Relaxed structures: RbKFe2Se4

In RbKFe2Se4, one Se atom in 16 (5-fold site) was replaced by P or Sb. All runs used one cell of 32 atoms, in which the atoms and the lattice relaxed.

RbKFe2Se4 (C2), spin-polarized, relaxed in r2SCAN:
{"group": "C2", "cell": {"a": 7.429, "b": 12.016, "c": 5.691, "beta": 112.93}, "sites": [["Fe", "2a", 0, 0.363, 0], ["Fe", "2b", 0, 0.3574, 0.5], ["K", "2b", 0, 0.7228, 0.5], ["Rb", "2a", 0, 0.0024, 0], ["Se", "4c", 0.194, 0.4714, 0.3533], ["Se", "4c", 0.1982, 0.2507, 0.8554]]}

P substituting for Se (5-fold site) in RbKFe2Se4 (C2), 1 in 16, spin-polarized, relaxed in r2SCAN:
32
Lattice="5.8681 5.9922 -5.1914 5.8914 -6.0618 -5.2477 -3.0553 -0.0416 -10.4243" pbc="T T T"
Se 4.6 -3.094 -16.398
Rb 2.844 -6.094 -15.676
Rb 6.533 -0.008 -15.683
Se 4.684 2.927 -14.921
Se 3.495 -0.421 -13.82
Fe 5.395 4.206 -13.079
K 5.436 -3.313 -13.036
Fe 1.743 -1.779 -13.001
K 1.754 2.629 -13.044
Se 7.386 -0.422 -12.302
Se 3.748 5.686 -12.272
Se 0.037 -0.364 -12.199
Se 6.165 2.99 -11.206
Se 2.454 -2.996 -11.099
Fe 8.053 -1.726 -10.453
Rb 4.342 0.009 -10.44
Fe 4.379 4.341 -10.437
Fe 0.661 -1.662 -10.346
Se 6.271 -3.078 -9.689
Se 2.565 2.993 -9.699
P 1.248 -0.487 -8.649
Se 8.715 -0.416 -8.611
Se 5.037 5.616 -8.571
K 3.318 -3.471 -7.803
Fe 6.953 -1.787 -7.837
K 6.959 2.637 -7.793
Fe 3.253 4.259 -7.825
Se 5.166 -0.432 -7.077
Se 3.938 2.973 -5.971
Fe 5.863 -1.704 -5.215
Rb 2.17 0 -5.227
Se 4.091 -3.051 -4.407

P substituting for Se (5-fold site) in RbKFe2Se4 (C2), 1 in 16, spin-polarized, relaxed in PBEsol:
32
Lattice="5.6652 5.8074 -4.9457 5.7005 -5.8851 -4.9966 -3.0646 -0.0344 -10.0541" pbc="T T T"
Se 4.381 -3.007 -15.741
Rb 2.649 -5.9 -15.041
Fe 2.624 -1.683 -15.018
Rb 6.257 -0.039 -15.022
Se 4.439 2.827 -14.279
Se 3.302 -0.321 -13.284
K 5.197 -3.236 -12.498
Fe 1.6 -1.677 -12.503
K 1.564 2.59 -12.499
Fe 5.177 4.123 -12.512
Se -0.137 -0.369 -11.756
Se 7.068 -0.39 -11.739
Se 3.529 5.532 -11.732
Se 2.34 -2.946 -10.716
Se 5.924 2.861 -10.724
Fe 0.539 -1.698 -10.03
Fe 7.761 -1.698 -9.972
Rb 4.133 -0.007 -9.992
Fe 4.158 4.163 -9.985
Se 2.381 2.847 -9.257
Se 6.012 -3.017 -9.232
P 1.113 -0.545 -8.393
Se 8.438 -0.358 -8.226
Se 4.834 5.474 -8.214
K 3.131 -3.326 -7.479
Fe 6.718 -1.703 -7.472
K 6.696 2.56 -7.468
Fe 3.094 4.145 -7.481
Se 4.978 -0.37 -6.744
Se 3.815 2.862 -5.703
Rb 2.057 -0.017 -5.051
Se 3.957 -2.969 -4.203

P substituting for Se (5-fold site) in RbKFe2Se4 (C2), 1 in 16, spin-polarized, relaxed in r2SCAN+rVV10:
32
Lattice="5.8037 5.8856 -5.1812 5.8159 -5.9566 -5.2528 -2.9421 -0.0571 -10.3326" pbc="T T T"
Se 4.637 -3.075 -16.302
Rb 6.513 -0.038 -15.611
Se 4.689 2.839 -14.84
Se 3.528 -0.399 -13.74
K 5.423 -3.289 -12.983
Fe 5.39 4.127 -13.009
Fe 1.787 -1.768 -12.927
K 1.802 2.579 -12.95
Se 7.31 -0.399 -12.271
Se 3.728 5.59 -12.209
Se 0.091 -0.349 -12.119
Se 6.152 2.908 -11.142
Se 2.496 -2.99 -11.037
Fe 7.975 -1.698 -10.427
Rb 4.333 -0.01 -10.403
Fe 4.363 4.25 -10.38
Fe 0.722 -1.645 -10.275
Se 6.198 -3.052 -9.669
Se 2.561 2.894 -9.639
P 1.301 -0.457 -8.588
Se 8.628 -0.38 -8.596
Se 5.018 5.535 -8.528
K 3.296 -3.404 -7.772
Fe 6.876 -1.757 -7.826
K 6.886 2.588 -7.775
Fe 3.246 4.172 -7.779
Se 5.093 -0.398 -7.075
Se 3.936 2.898 -5.927
Rb 5.818 -5.948 -5.264
Fe 5.79 -1.669 -5.219
Rb 2.166 -0.005 -5.196
Se 4.022 -3.019 -4.419

Sb substituting for Se (5-fold site) in RbKFe2Se4 (C2), 1 in 16, spin-polarized, relaxed in r2SCAN:
32
Lattice="5.9107 5.9897 -5.2112 5.9497 -6.1179 -5.3184 -3.0467 -0.0809 -10.4744" pbc="T T T"
Se 4.661 -3.169 -16.512
Rb 6.599 -0.122 -15.787
Se 4.744 2.847 -14.923
Se 3.523 -0.483 -13.938
K 5.394 -3.372 -13.072
Fe 1.79 -1.852 -13.107
K 1.782 2.609 -13.073
Fe 5.465 4.238 -13.132
Se 7.485 -0.509 -12.42
Se 0.04 -0.461 -12.307
Se 3.719 5.6 -12.32
Se 6.27 3.044 -11.268
Se 2.498 -3.12 -11.233
Rb 4.562 -0.017 -10.622
Fe 0.628 -1.874 -10.545
Fe 8.138 -1.79 -10.539
Rb -3.034 -0.077 -10.477
Fe 4.414 4.302 -10.481
Se 6.346 -3.132 -9.771
Se 2.636 2.926 -9.709
Se 8.759 -0.45 -8.698
Sb 1.439 -0.263 -8.681
Se 5.071 5.595 -8.614
K 3.381 -3.568 -7.867
Fe 7.003 -1.827 -7.913
Fe 3.304 4.225 -7.852
K 6.98 2.595 -7.824
Se 5.194 -0.496 -7.165
Se 3.983 2.971 -5.965
Fe 5.901 -1.748 -5.282
Rb 2.238 0.011 -5.123
Se 4.135 -3.091 -4.465

Sb substituting for Se (5-fold site) in RbKFe2Se4 (C2), 1 in 16, spin-polarized, relaxed in PBEsol (doubtful):
32
Lattice="5.664 5.7672 -4.9762 5.7638 -5.9365 -5.0606 -3.0512 -0.0465 -10.1151" pbc="T T T"
Se 4.411 -3.078 -15.891
Rb 6.276 -0.119 -15.147
Se 4.467 2.781 -14.322
Se 3.307 -0.396 -13.453
K 5.168 -3.242 -12.59
Fe 1.623 -1.752 -12.636
K 1.578 2.538 -12.563
Fe 5.154 4.095 -12.564
Se 7.161 -0.485 -11.877
Se -0.07 -0.399 -11.827
Se 3.452 5.413 -11.781
Se 2.383 -3 -10.831
Se 5.988 2.886 -10.798
Rb 4.338 -0.058 -10.215
Fe 7.82 -1.781 -10.075
Fe 0.59 -1.742 -10.11
Rb -3.035 -0.039 -10.103
Fe 4.163 4.089 -10.031
Se 6.062 -3.096 -9.346
Se 2.39 2.749 -9.286
Se 8.455 -0.428 -8.321
Sb 1.39 -0.253 -8.329
Se 4.84 5.4 -8.268
K 3.216 -3.421 -7.568
Fe 6.731 -1.774 -7.574
K 6.704 2.482 -7.473
Fe 3.109 4.077 -7.527
Se 4.942 -0.475 -6.868
Se 3.819 2.827 -5.723
Fe 5.681 -1.722 -5.065
Rb 2.145 -0.018 -4.898
Se 3.946 -3.03 -4.264

Sb substituting for Se (5-fold site) in RbKFe2Se4 (C2), 1 in 16, spin-polarized, relaxed in r2SCAN+rVV10:
32
Lattice="5.8417 5.8967 -5.2112 5.872 -6.009 -5.3117 -2.9308 -0.0766 -10.3795" pbc="T T T"
Se 4.69 -3.127 -16.413
Rb 6.578 -0.111 -15.713
Se 4.742 2.792 -14.852
Se 3.549 -0.43 -13.859
Fe 5.457 4.174 -13.063
K 5.385 -3.302 -13.027
Fe 1.835 -1.811 -13.018
K 1.826 2.575 -12.99
Se 7.409 -0.463 -12.381
Se 3.717 5.541 -12.261
Se 0.101 -0.416 -12.206
Se 2.555 -3.079 -11.156
Se 6.254 2.976 -11.207
Rb 4.535 -0.011 -10.58
Fe 0.694 -1.835 -10.46
Fe 8.055 -1.75 -10.512
Rb -2.926 -0.074 -10.38
Fe 4.401 4.236 -10.43
Se 6.267 -3.094 -9.755
Se 2.618 2.863 -9.667
Se 8.667 -0.411 -8.677
Sb 1.5 -0.234 -8.596
Se 5.056 5.529 -8.57
Fe 6.916 -1.792 -7.901
K 3.364 -3.5 -7.828
K 6.906 2.559 -7.813
Fe 3.294 4.157 -7.817
Se 5.11 -0.46 -7.164
Se 3.969 2.899 -5.941
Fe 5.818 -1.71 -5.283
Rb 2.233 0.009 -5.083
Se 4.062 -3.056 -4.463

Sb substituting for Se (5-fold site) in RbKFe2Se4 (C2), 1 in 16, spin-polarized, relaxed in HSE06:
32
Lattice="6.0302 6.0296 -5.3261 6.0939 -6.183 -5.4366 -3.076 -0.0767 -10.6631" pbc="T T T"
Se 4.788 -3.188 -16.831
Rb 6.779 -0.146 -16.102
Se 4.884 2.874 -15.229
Se 3.636 -0.519 -14.197
Fe 1.867 -1.879 -13.366
Fe 5.583 4.249 -13.394
K 5.501 -3.414 -13.291
K 1.86 2.629 -13.329
Se 7.68 -0.556 -12.679
Se 0.093 -0.48 -12.581
Se 3.83 5.636 -12.562
Se 2.555 -3.139 -11.452
Se 6.395 3.077 -11.484
Fe 0.656 -1.891 -10.771
Fe 8.332 -1.815 -10.759
Rb 4.681 -0.023 -10.829
Rb -3.047 -0.072 -10.663
Fe 4.528 4.348 -10.692
Se 6.526 -3.158 -9.972
Se 2.74 2.965 -9.911
Se 8.953 -0.491 -8.883
Sb 1.483 -0.272 -8.856
Se 5.167 5.619 -8.774
Fe 7.176 -1.862 -8.08
K 3.492 -3.625 -8.024
K 7.129 2.611 -7.983
Fe 3.379 4.246 -8.008
Se 5.354 -0.524 -7.318
Se 4.044 3.007 -6.084
Fe 6.047 -1.765 -5.398
Rb 2.283 0.002 -5.237
Se 4.266 -3.113 -4.575
